Relaxed structures: SnGe5

One point defect at a time was put into SnGe5: Ge vacancy (site 4 of 5); Li interstitial. The perfect cell has 48 atoms. Its lattice was held, and the atoms relaxed.

A neutral Ge vacancy (site 4 of 5) in SnGe5 (P63mc), 48-atom cell, spin-polarized, relaxed in r2SCAN:
{"group": "P3m1", "cell": {"a": 8.223, "c": 20.377}, "sites": [["Ge", "1a", 0, 0, 0.1852], ["Ge", "1a", 0, 0, 0.307], ["Ge", "1a", 0, 0, 0.6396], ["Ge", "1a", 0, 0, 0.8445], ["Ge", "1b", "1/3", "2/3", 0.0253], ["Ge", "1b", "1/3", "2/3", 0.1478], ["Ge", "1b", "1/3", "2/3", 0.3496], ["Ge", "1b", "1/3", "2/3", 0.6821], ["Ge", "1b", "1/3", "2/3", 0.8043], ["Ge", "3d", 0, 0.5, 0.188], ["Ge", "3d", 0.0013, 0.5006, 0.6414], ["Ge", "3d", 0.3292, 0.1646, 0.3504], ["Ge", "3d", 0.3313, 0.1657, 0.8038], ["Ge", "3d", 0.3337, 0.1669, 0.6803], ["Ge", "3d", 0.334, 0.167, 0.0256], ["Ge", "3d", 0.3346, 0.1673, 0.1473], ["Ge", "3d", 0.5, 0.0001, 0.8432], ["Ge", "3d", 0.5003, 0.0007, 0.3114], ["Ge", "3d", 0.5069, 0.0138, 0.5197], ["Sn", "1a", 0, 0, 0.9755], ["Sn", "1b", "1/3", "2/3", 0.4809], ["Sn", "3d", 0.2722, 0.1361, 0.4837], ["Sn", "3d", 0.5002, 0.0004, 0.9747]]}

A neutral Ge vacancy (site 4 of 5) in SnGe5 (P63mc), 48-atom cell, spin-polarized, relaxed in PBEsol:
{"group": "P3m1", "cell": {"a": 8.211, "c": 20.338}, "sites": [["Ge", "1a", 0, 0, 0.1852], ["Ge", "1a", 0, 0, 0.3074], ["Ge", "1a", 0, 0, 0.6309], ["Ge", "1a", 0, 0, 0.8445], ["Ge", "1b", "1/3", "2/3", 0.0257], ["Ge", "1b", "1/3", "2/3", 0.1486], ["Ge", "1b", "1/3", "2/3", 0.35], ["Ge", "1b", "1/3", "2/3", 0.681], ["Ge", "1b", "1/3", "2/3", 0.8036], ["Ge", "3d", 0.3277, 0.1639, 0.6796], ["Ge", "3d", 0.3286, 0.1643, 0.3512], ["Ge", "3d", 0.3306, 0.1653, 0.8034], ["Ge", "3d", 0.3344, 0.1672, 0.0258], ["Ge", "3d", 0.335, 0.1675, 0.1478], ["Ge", "3d", 0.5001, 0.0002, 0.1887], ["Ge", "3d", 0.5002, 0.0005, 0.8424], ["Ge", "3d", 0.5006, 0.0012, 0.6421], ["Ge", "3d", 0.5007, 0.0014, 0.3124], ["Ge", "3d", 0.5086, 0.0173, 0.5203], ["Sn", "1a", 0, 0, 0.9755], ["Sn", "1b", "1/3", "2/3", 0.4811], ["Sn", "3d", 0.2651, 0.1326, 0.4846], ["Sn", "3d", 0.5002, 0.0003, 0.9741]]}

A neutral Li interstitial in SnGe5 (P63mc), 48-atom cell, relaxed in r2SCAN:
49
Lattice="4.1113 -7.1209 0 -8.2226 0 0 0 0 -20.3769" pbc="T T T"
Sn -2.056 -5.879 -19.966
Sn 2.055 -5.885 -19.979
Sn -4.104 -2.329 -19.966
Sn -0.007 -2.329 -19.967
Ge -2.055 -5.884 -17.309
Ge 2.056 -5.885 -17.317
Ge -4.109 -2.326 -17.31
Ge -0.002 -2.326 -17.31
Ge -4.111 -4.699 -16.532
Ge 0 -4.699 -16.533
Ge -6.167 -1.139 -16.534
Ge -2.056 -1.137 -16.533
Ge -4.112 -4.699 -14.05
Ge 0 -4.699 -14.05
Ge -2.056 -1.138 -14.05
Ge -6.167 -1.139 -14.05
Ge -2.055 -5.884 -13.275
Ge 2.056 -5.886 -13.268
Ge -4.11 -2.326 -13.275
Ge -0.001 -2.326 -13.275
Ge -2.055 -5.88 -10.809
Ge 2.055 -5.885 -10.798
Ge -4.105 -2.329 -10.809
Ge -0.007 -2.328 -10.809
Sn -4.109 -4.698 -9.81
Sn -0.002 -4.697 -9.809
Sn -6.167 -1.139 -9.843
Sn -2.056 -1.139 -9.809
Ge -4.118 -4.703 -7.15
Ge -6.167 -1.139 -7.182
Ge 0.006 -4.703 -7.15
Ge -2.056 -1.13 -7.15
Ge -2.056 -5.908 -6.361
Ge -4.13 -2.314 -6.361
Ge 0.019 -2.314 -6.361
Ge 2.055 -5.885 -6.344
Li -2.055 -3.513 -5.093
Ge 2.055 -5.885 -3.864
Ge -2.056 -5.91 -3.845
Ge -4.131 -2.314 -3.845
Ge 0.02 -2.313 -3.845
Ge -4.121 -4.704 -3.056
Ge 0.009 -4.704 -3.056
Ge -2.056 -1.127 -3.057
Ge -6.167 -1.139 -3.024
Ge -4.109 -4.698 -0.594
Ge -0.002 -4.698 -0.594
Ge -6.167 -1.139 -0.562
Ge -2.056 -1.14 -0.594

A neutral Li interstitial in SnGe5 (P63mc), 48-atom cell, relaxed in PBEsol:
49
Lattice="4.1053 -7.1107 0 -8.2107 0 0 0 0 -20.3381" pbc="T T T"
Sn -2.053 -5.865 -19.915
Sn 2.053 -5.878 -19.942
Sn -4.096 -2.327 -19.916
Sn -0.009 -2.328 -19.916
Ge -2.052 -5.873 -17.272
Ge 2.053 -5.877 -17.288
Ge -4.101 -2.324 -17.272
Ge -0.003 -2.324 -17.272
Ge -4.106 -4.693 -16.502
Ge 0.001 -4.693 -16.502
Ge -6.158 -1.137 -16.505
Ge -2.052 -1.136 -16.502
Ge -4.106 -4.693 -14.025
Ge 0.002 -4.693 -14.025
Ge -6.158 -1.137 -14.025
Ge -2.052 -1.136 -14.025
Ge -2.052 -5.874 -13.258
Ge -4.102 -2.324 -13.258
Ge -0.002 -2.324 -13.258
Ge 2.053 -5.877 -13.239
Ge -2.053 -5.867 -10.799
Ge 2.053 -5.878 -10.77
Ge -4.097 -2.327 -10.798
Ge -0.008 -2.327 -10.798
Sn -4.099 -4.688 -9.774
Sn -0.006 -4.689 -9.774
Sn -6.158 -1.136 -9.818
Sn -2.052 -1.145 -9.774
Ge -6.158 -1.137 -7.167
Ge -4.107 -4.693 -7.127
Ge 0.001 -4.693 -7.127
Ge -2.053 -1.135 -7.127
Ge -2.053 -5.901 -6.348
Ge 2.052 -5.877 -6.335
Ge -4.127 -2.31 -6.348
Ge 0.021 -2.31 -6.348
Li -2.053 -3.507 -5.089
Ge 2.052 -5.876 -3.858
Ge -2.053 -5.902 -3.839
Ge -4.127 -2.309 -3.839
Ge 0.021 -2.309 -3.839
Ge -4.11 -4.694 -3.063
Ge 0.004 -4.694 -3.062
Ge -2.053 -1.131 -3.063
Ge -6.158 -1.137 -3.018
Ge -4.101 -4.689 -0.604
Ge -0.005 -4.689 -0.604
Ge -6.158 -1.136 -0.557
Ge -2.053 -1.143 -0.604
